Relaxed structures: Hf3Zr

One point defect at a time was put into Hf3Zr: Hf-on-Zr antisite; Hf vacancy (site 3 of 3). The perfect cell has 32 atoms. Its lattice was held, and the atoms relaxed.

A neutral Hf-on-Zr antisite in Hf3Zr (Pmm2), 32-atom cell, relaxed in PBEsol:
{"group": "Imm2", "cell": {"a": 10.048, "b": 12.682, "c": 10.961}, "sites": [["Hf", "2a", 0, 0, 0.0832], ["Hf", "4c", 0.2492, 0, 0.9166], ["Hf", "4c", 0.25, 0.5, 0.9162], ["Hf", "4d", 0, 0.1246, 0.3328], ["Hf", "4d", 0, 0.1249, 0.8343], ["Hf", "4d", 0, 0.375, 0.833], ["Hf", "4d", 0, 0.3751, 0.3338], ["Hf", "8e", 0.2492, 0.1246, 0.1669], ["Hf", "8e", 0.2498, 0.2496, 0.4158], ["Hf", "8e", 0.25, 0.3749, 0.1675], ["Zr", "2a", 0, 0, 0.5834], ["Zr", "2b", 0, 0.5, 0.0833], ["Zr", "2b", 0, 0.5, 0.5832], ["Zr", "4d", 0, 0.2495, 0.083], ["Zr", "4d", 0, 0.2501, 0.5833]]}

A neutral Hf vacancy (site 3 of 3) in Hf3Zr (Pmm2), 32-atom cell, relaxed in PBEsol:
{"group": "Imm2", "cell": {"a": 10.048, "b": 12.682, "c": 10.961}, "sites": [["Hf", "2a", 0, 0, 0.3332], ["Hf", "2b", 0, 0.5, 0.3341], ["Hf", "2b", 0, 0.5, 0.8321], ["Hf", "4c", 0.2492, 0.5, 0.6661], ["Hf", "4c", 0.2499, 0.5, 0.1683], ["Hf", "4d", 0, 0.2507, 0.8308], ["Hf", "4d", 0, 0.2514, 0.3356], ["Hf", "8e", 0.2478, 0.1238, 0.9139], ["Hf", "8e", 0.2481, 0.2495, 0.1671], ["Hf", "8e", 0.2493, 0.1256, 0.4175], ["Zr", "4d", 0, 0.1216, 0.0824], ["Zr", "4d", 0, 0.1247, 0.5888], ["Zr", "4d", 0, 0.3733, 0.5806], ["Zr", "4d", 0, 0.3761, 0.0835]]}
